Relaxed structures: LaNi2In

Films of LaNi2In were cut with (10-10) or (11-20) faces. Each has the bulk's composition, and bare surfaces. Indices refer to the conventional cell of the ordered crystal (P63/mmc). The in-plane lattice was held at the bulk's, and all atoms relaxed.

The (10-10) surface of LaNi2In (P63/mmc), 11.5 Å film, relaxed in r2SCAN:
24
Lattice="4.447 0 0 0 9.3698 0 0 0 23.2001" pbc="T T F"
La 0 2.342 6.884
Ni 0 5.828 6.926
Ni 0 8.227 6.926
In 2.224 4.823 7.663
In 2.224 9.232 7.663
Ni 0 0.545 8.942
Ni 0 4.14 8.942
La 0 7.027 9.222
La 2.224 2.342 10.264
Ni 2.224 5.036 10.335
Ni 2.224 9.019 10.335
In 0 0 11.6
In 0 4.685 11.6
Ni 2.224 0.351 12.865
Ni 2.224 4.334 12.865
La 2.224 7.027 12.936
La 0 2.342 13.978
Ni 0 5.23 14.258
Ni 0 8.825 14.258
In 2.224 0.138 15.537
In 2.224 4.547 15.537
Ni 0 1.143 16.274
Ni 0 3.542 16.274
La 0 7.027 16.316

The (10-10) surface of LaNi2In (P63/mmc), 11.5 Å film, relaxed in PBEsol:
24
Lattice="4.4183 0 0 0 9.1372 0 0 0 23.2001" pbc="T T F"
La 0 2.284 6.866
Ni 0 5.66 6.931
Ni 0 8.046 6.931
In 2.209 4.706 7.699
In 2.209 9 7.699
Ni 0 0.594 8.964
Ni 0 3.974 8.964
La 0 6.853 9.232
La 2.209 2.284 10.275
Ni 2.209 4.971 10.347
Ni 2.209 8.735 10.347
In 0 0 11.6
In 0 4.569 11.6
Ni 2.209 0.403 12.853
Ni 2.209 4.166 12.853
La 2.209 6.853 12.925
La 0 2.284 13.968
Ni 0 5.163 14.236
Ni 0 8.543 14.236
In 2.209 0.137 15.501
In 2.209 4.432 15.501
Ni 0 1.091 16.269
Ni 0 3.478 16.269
La 0 6.853 16.334

The (11-20) surface of LaNi2In (P63/mmc), 11.0 Å film, relaxed in r2SCAN:
40
Lattice="9.3698 0 0 0 7.7025 0 0 0 21.8335" pbc="T T F"
La 7.027 1.022 6.211
La 2.342 6.681 6.211
In 0 3.851 6.33
In 4.685 3.851 6.33
Ni 0.049 1.27 6.622
Ni 4.636 1.27 6.622
Ni 4.733 6.432 6.622
Ni 9.321 6.432 6.622
La 2.342 2.648 8.623
La 7.027 5.054 8.623
Ni 5.11 2.605 8.683
Ni 8.944 2.605 8.683
Ni 0.425 5.097 8.683
Ni 4.259 5.097 8.683
In 0 0 8.817
In 4.685 0 8.817
Ni 0.582 1.342 10.917
Ni 4.103 1.342 10.917
La 7.027 1.306 10.917
In 0 3.851 10.917
In 4.685 3.851 10.917
La 2.342 6.396 10.917
Ni 5.267 6.361 10.917
Ni 8.787 6.361 10.917
In 0 0 13.017
In 4.685 0 13.017
La 2.342 2.648 13.21
Ni 5.11 2.605 13.151
Ni 8.944 2.605 13.151
Ni 0.425 5.097 13.151
Ni 4.259 5.097 13.151
La 7.027 5.054 13.21
Ni 0.049 1.27 15.211
Ni 4.636 1.27 15.211
Ni 4.733 6.432 15.211
Ni 9.321 6.432 15.211
In 0 3.851 15.503
In 4.685 3.851 15.503
La 7.027 1.022 15.622
La 2.342 6.681 15.622

The (11-20) surface of LaNi2In (P63/mmc), 11.0 Å film, relaxed in PBEsol:
40
Lattice="9.1372 0 0 0 7.6527 0 0 0 21.8335" pbc="T T F"
La 6.853 1.085 6.418
In 0 3.826 6.402
In 4.569 3.826 6.402
La 2.284 6.568 6.418
Ni 0.182 1.255 6.718
Ni 4.386 1.255 6.718
Ni 4.751 6.398 6.718
Ni 8.955 6.398 6.718
La 2.284 2.597 8.611
La 6.853 5.056 8.611
Ni 5.15 2.575 8.71
Ni 8.555 2.575 8.71
Ni 0.582 5.078 8.71
Ni 3.987 5.078 8.71
In 0 0 8.922
In 4.569 0 8.922
Ni 0.86 1.376 10.917
Ni 3.708 1.376 10.917
La 6.853 1.364 10.917
In 0 3.826 10.917
In 4.569 3.826 10.917
La 2.284 6.288 10.917
Ni 5.429 6.277 10.917
Ni 8.277 6.277 10.917
In 0 0 12.912
In 4.569 0 12.912
Ni 5.15 2.575 13.124
Ni 8.555 2.575 13.124
Ni 0.582 5.078 13.124
Ni 3.987 5.078 13.124
La 2.284 2.597 13.222
La 6.853 5.056 13.222
Ni 0.182 1.255 15.115
Ni 4.386 1.255 15.115
Ni 4.751 6.398 15.115
Ni 8.955 6.398 15.115
La 6.853 1.085 15.415
In 0 3.826 15.431
In 4.569 3.826 15.431
La 2.284 6.568 15.415
